Relaxed structures: CePt4B

One point defect at a time was put into CePt4B: Ce vacancy (6-fold site); Ce vacancy (18-fold site). The perfect cell has 36 atoms. Its lattice was held, and the atoms relaxed.

CePt4B (P6/mmm), spin-polarized, relaxed in PBEsol (GPAW):
{"group": "P6/mmm", "cell": {"a": 5.395, "c": 7.643}, "sites": [["B", "2d", "1/3", "2/3", 0.5], ["Ce", "1a", 0, 0, 0], ["Ce", "1b", 0, 0, 0.5], ["Pt", "2c", "1/3", "2/3", 0], ["Pt", "6i", 0, 0.5, 0.298]]}

CePt4B (started in P6/mmm), spin-polarized, relaxed in r2SCAN (VASP) (doubtful):
{"group": "P-31m", "cell": {"a": 5.466, "c": 7.659}, "sites": [["B", "2d", "1/3", "2/3", 0.5], ["Ce", "1a", 0, 0, 0], ["Ce", "1b", 0, 0, 0.5], ["Pt", "2c", "1/3", "2/3", 0], ["Pt", "6k", 0, 0.4998, 0.7002]]}

A neutral Ce vacancy (6-fold site) in CePt4B (P6/mmm), 36-atom cell, spin-polarized, relaxed in PBEsol (GPAW):
{"group": "R-3m", "cell": {"a": 9.344, "c": 22.929}, "sites": [["B", "18g", 0, 0.3339, 0.5], ["Ce", "3b", 0, 0, 0.5], ["Ce", "6c", 0, 0, 0.1588], ["Ce", "6c", 0, 0, 0.3317], ["Pt", "18f", 0, 0.3367, 0], ["Pt", "18h", 0.0011, 0.5006, 0.8996], ["Pt", "18h", 0.0038, 0.5019, 0.235], ["Pt", "18h", 0.0046, 0.5023, 0.4327]]}

A neutral Ce vacancy (18-fold site) in CePt4B (P6/mmm), 36-atom cell, spin-polarized, relaxed in PBEsol (GPAW):
{"group": "R-3m", "cell": {"a": 9.344, "c": 22.929}, "sites": [["B", "18f", 0, 0.3303, 0], ["Ce", "3b", 0, 0, 0.5], ["Ce", "6c", 0, 0, 0.1596], ["Ce", "6c", 0, 0, 0.3323], ["Pt", "18g", 0, 0.3346, 0.5], ["Pt", "18h", 0.0007, 0.5004, 0.0671], ["Pt", "18h", 0.0012, 0.5006, 0.2673], ["Pt", "18h", 0.002, 0.501, 0.3997]]}
